Crystal record: MoSnS4 (I-4)

MoSnS4 was built from HfSnS4 (I-4; itself made from SnS2 by substitution) by replacing Hf by Mo.

r2SCAN: meta-GGA DFT (VASP), gave the structure
PBEsol: plane-wave DFT (Quantum ESPRESSO), relaxed for itself
PET-MAD-S 1.6+D3(BJ): machine-learned potential, relaxed for itself
mBEEF: meta-GGA DFT (VASP), relaxed for itself

Computing times, on virtual CPUs of a shared Intel Xeon server
Method | k-points | One run
r2SCAN (VASP) | 7×7×7 | not given
PBEsol (Quantum ESPRESSO) | 7×7×7 | 2.8 min on 8 CPUs
r2SCAN+rVV10 (VASP) | 7×7×7 | not given
mBEEF (VASP) | 7×7×7 | not given
B1WC (VASP) | 4×4×4 | not given
HSE06 (VASP) | 4×4×4 | not given
PET-MAD-S 1.6+D3(BJ) | n/a | under 1 s on 1 CPU
PBEsol+DMFT (w2dynamics) | 6×6×6 | not given
One run is the wall time to compute the 6-atom cell from scratch, at fixed geometry with those k-points, plus any analysis of its bands, orbitals and charges, which differs between methods. DMFT's k-points and times are for primitive cells, which can have fewer atoms, and one run covers its bands and all the iterations of its loop.

A machine-learned potential finds that this structure, once disturbed, distorts and gains at least 47 meV per atom. The formation energy's elemental references include the S8 molecule. mBEEF is a meta-GGA that was fitted to molecules, solids and adsorption together. mBEEF typically makes a semiconductor's gap 0.5 eV too narrow.

Band gap (eV): r2SCAN gives 0.21, PBEsol gives 0.20, mBEEF gives 0.24
Formation energy (eV/atom): r2SCAN gives −0.397, PBEsol gives −0.302, PET-MAD-S 1.6+D3(BJ) gives −0.412, mBEEF gives −0.359
Volume per atom (Å³): r2SCAN gives 28.86, PBEsol gives 27.17, PET-MAD-S 1.6+D3(BJ) gives 27.49, mBEEF gives 31.24
Highest TO phonon at Γ (cm⁻¹): PBEsol gives 434, PET-MAD-S 1.6+D3(BJ) gives 426

The r2SCAN gap is so narrow that the bands may be crossed or inverted. Dynamical mean-field theory (PBEsol+DMFT in w2dynamics; U = 3.2 eV and J = 0.53 eV on Mo d; a static U of 3 eV on S p) describes the paramagnet at 600 K. Such results depend on U and J, and a gap is typically 0.6 eV off. The paramagnet is an insulator, whose states are 27% Mo d just below the gap and 53% just above. It has a gap of about 0.3 eV and no large unscreened d moment.

At 0 K, PBEsol finds it unstable against strain.

The crystal is tetragonal (I-4). Its primitive cell in fractional coordinates:
a, b, c = 6.748, 6.748, 6.748 Å; α, β, γ = 130.6°, 130.6°, 72.45°
S 0.6172 0.5682 0.4525
S 0.8353 0.3828 0.951
S 0.1157 0.1647 0.5475
S 0.4318 0.8843 0.049
Sn 0 0 0
Mo 0.75 0.25 0.5

Sn has 4 S at 2.63 Å; Mo has 4 S at 2.21 Å.